ScMn2F8 (I-42m)

The starting structure is that of TbCd2F8 (I-4), with Cd replaced by Mn, and Tb replaced by Sc.

VASP relaxed the atoms and the lattice in PBE+U, with PBE PAW potentials (F, Sc_sv, Mn_pv), a 520 eV cutoff, Gaussian smearing of 0.05 eV, U = 3.9 eV on Mn d and 6×6×6 k-points along the computed cell's own vectors. r2SCAN was run once at that geometry, with no U, from the same starting spins. The spins are collinear and spin–orbit coupling is left out, so no moment has an orbital part. An atom's moment is the part within a sphere round it, so the atoms' moments needn't add up to the cell's. In a test, such moments on V to Ni lay typically 0.2 to 0.4 μB from measured ordered moments. In a test, a search of spin orders like the one below ended with antiparallel spins for three in four known antiferromagnets, and with parallel ones for seven in eight ferromagnets.

Computing times, on virtual CPUs of a shared server
Method | k-points | Work | Runs | Total CPU time
PBE+U (VASP) | 6×6×6 | 1 cell of 11 atoms, relaxed | 7 | 3.6 h
r2SCAN (VASP) | 6×6×6 | 1 cell of 11 atoms, fixed geometry | 1 | 49 min
A total includes any relaxation, mostly from another method's geometry, and further runs for band edges, spin states, other properties or references, whose cells and meshes can differ.

A machine-learned potential finds that the relaxed structure, once disturbed, distorts and gains about 28 meV per atom or more. In a metal, r2SCAN tends to overstate moments. The PBE+U formation energy is against the pure elements, each relaxed by the same method but with no U on Mn. It includes the fitted corrections of Wang et al. (2021) that the Materials Project uses: −0.462 eV for each F and −1.668 eV for each Mn. In a test on known compounds, such values lay typically 0.05 eV per atom from measured enthalpies, and over 0.18 in one case of ten. It doesn't show whether the crystal is stable against other compounds.

Property | Method and value
Net spin moment of the 11-atom cell | PBE+U gives 9.00 μB, r2SCAN gives 9.00 μB
Formation energy | PBE+U gives −3.300 eV/atom
Volume | PBE+U gives 11.99 Å³ per atom

In PBE+U the state given has parallel spins, and no gap or one of under 0.1 eV. Its spins started with sizes of 5 μB on Mn. The crystal was first relaxed from a start with parallel spins, and two other patterns of signs were then tried at that geometry. The first state is the one given. The nearest other had antiparallel spins that cancel, and lay 10 meV per atom of Mn above it. An order that wasn't tried may lie lower. The relaxation kept the symmetry of the atoms and their starting spins. Any distortions of under 0.02 Å were then averaged out. The crystal started in the space group I-4 and ended in I-42m.

The crystal is tetragonal (I-42m). Its 11-atom cell in JSON:
{"lattice_angstrom": [[-2.4688, 2.4688, 5.4089], [2.4688, -2.4688, 5.4089], [2.4688, 2.4688, -5.4089]], "species": ["F", "F", "F", "F", "F", "F", "F", "F", "Sc", "Mn", "Mn"], "fractional": [[0.2888, 0.8367, 0.0], [0.7112, 0.7112, 0.5479], [0.1633, 0.1633, 0.4521], [0.8692, 0.8692, 0.3776], [0.5084, 0.1308, 0.0], [0.1308, 0.5084, 0.0], [0.4916, 0.4916, 0.6224], [0.8367, 0.2888, 0.0], [0.5, 0.5, 0.0], [0.1776, 0.1776, 0.0], [0.8224, 0.8224, 0.0]]}

Spin moments in μB, in the same order of atoms:
PBE+U: 0.00 0.00 0.00 0.00 0.00 0.00 0.00 0.00 0.02 4.34 4.34
r2SCAN: 0.02 0.02 0.02 0.03 0.03 0.03 0.03 0.02 0.03 4.24 4.24